Relaxed structures: RbTe2Se6

Hydrostatic pressure was applied to RbTe2Se6. The atoms and the lattice relaxed at each pressure.

RbTe2Se6 (R-3m), unstable to distortion according to a learned potential, relaxed in rev-vdW-DF2 (CP2K):
{"group": "R-3m", "cell": {"a": 9.624, "c": 23.99}, "sites": [["Rb", "6c", 0, 0, 0.1424], ["Se", "18h", 0.0321, 0.5161, 0.1133], ["Se", "18h", 0.0569, 0.5285, 0.6459], ["Te", "3b", 0, 0, 0.5], ["Te", "9e", 0, 0.5, 0]]}

RbTe2Se6 (R-3m), at 1 GPa, relaxed in r2SCAN (our DFT code):
{"group": "R-3m", "cell": {"a": 9.391, "c": 23.944}, "sites": [["Rb", "6c", 0, 0, 0.1446], ["Se", "18h", 0.0434, 0.5217, 0.1107], ["Se", "18h", 0.0545, 0.5272, 0.6471], ["Te", "3b", 0, 0, 0.5], ["Te", "9e", 0, 0.5, 0]]}

RbTe2Se6 (R-3m), at 1 GPa, relaxed in PBEsol (our DFT code):
{"group": "R-3m", "cell": {"a": 9.26, "c": 23.683}, "sites": [["Rb", "6c", 0, 0, 0.142], ["Se", "18h", 0.0364, 0.5182, 0.1121], ["Se", "18h", 0.0483, 0.5241, 0.6463], ["Te", "3b", 0, 0, 0.5], ["Te", "9e", 0, 0.5, 0]]}

RbTe2Se6 (R-3m), at 1 GPa, relaxed in rev-vdW-DF2 (CP2K):
{"group": "R-3m", "cell": {"a": 9.48, "c": 23.668}, "sites": [["Rb", "6c", 0, 0, 0.1404], ["Se", "18h", 0.0258, 0.5129, 0.1147], ["Se", "18h", 0.0533, 0.5267, 0.645], ["Te", "3b", 0, 0, 0.5], ["Te", "9e", 0, 0.5, 0]]}

RbTe2Se6 (R-3m), at 2 GPa, relaxed in r2SCAN (our DFT code):
{"group": "R-3m", "cell": {"a": 9.272, "c": 23.768}, "sites": [["Rb", "6c", 0, 0, 0.1432], ["Se", "18h", 0.0392, 0.5196, 0.1113], ["Se", "18h", 0.0523, 0.5261, 0.6464], ["Te", "3b", 0, 0, 0.5], ["Te", "9e", 0, 0.5, 0]]}

RbTe2Se6 (R-3m), at 2 GPa, relaxed in PBEsol (our DFT code):
{"group": "R-3m", "cell": {"a": 9.153, "c": 23.442}, "sites": [["Rb", "6c", 0, 0, 0.1408], ["Se", "18h", 0.031, 0.5155, 0.1131], ["Se", "18h", 0.0471, 0.5235, 0.6452], ["Te", "3b", 0, 0, 0.5], ["Te", "9e", 0, 0.5, 0]]}

RbTe2Se6 (R-3m), at 2 GPa, relaxed in rev-vdW-DF2 (CP2K):
{"group": "R-3m", "cell": {"a": 9.37, "c": 23.356}, "sites": [["Rb", "6c", 0, 0, 0.1386], ["Se", "18h", 0.0205, 0.5102, 0.1161], ["Se", "18h", 0.0506, 0.5253, 0.6441], ["Te", "3b", 0, 0, 0.5], ["Te", "9e", 0, 0.5, 0]]}

RbTe2Se6 (R-3m), at 3 GPa, relaxed in r2SCAN (our DFT code):
{"group": "R-3m", "cell": {"a": 9.172, "c": 23.599}, "sites": [["Rb", "6c", 0, 0, 0.1422], ["Se", "18h", 0.0352, 0.5176, 0.1119], ["Se", "18h", 0.0509, 0.5255, 0.6457], ["Te", "3b", 0, 0, 0.5], ["Te", "9e", 0, 0.5, 0]]}

RbTe2Se6 (R-3m), at 3 GPa, relaxed in PBEsol (our DFT code):
{"group": "R-3m", "cell": {"a": 9.061, "c": 23.21}, "sites": [["Rb", "6c", 0, 0, 0.1397], ["Se", "18h", 0.0257, 0.5129, 0.1141], ["Se", "18h", 0.0462, 0.5231, 0.6441], ["Te", "3b", 0, 0, 0.5], ["Te", "9e", 0, 0.5, 0]]}

RbTe2Se6 (R-3m), at 3 GPa, relaxed in rev-vdW-DF2 (CP2K):
{"group": "R-3m", "cell": {"a": 9.279, "c": 23.091}, "sites": [["Rb", "6c", 0, 0, 0.1374], ["Se", "18h", 0.0163, 0.5081, 0.1172], ["Se", "18h", 0.0486, 0.5243, 0.6433], ["Te", "3b", 0, 0, 0.5], ["Te", "9e", 0, 0.5, 0]]}
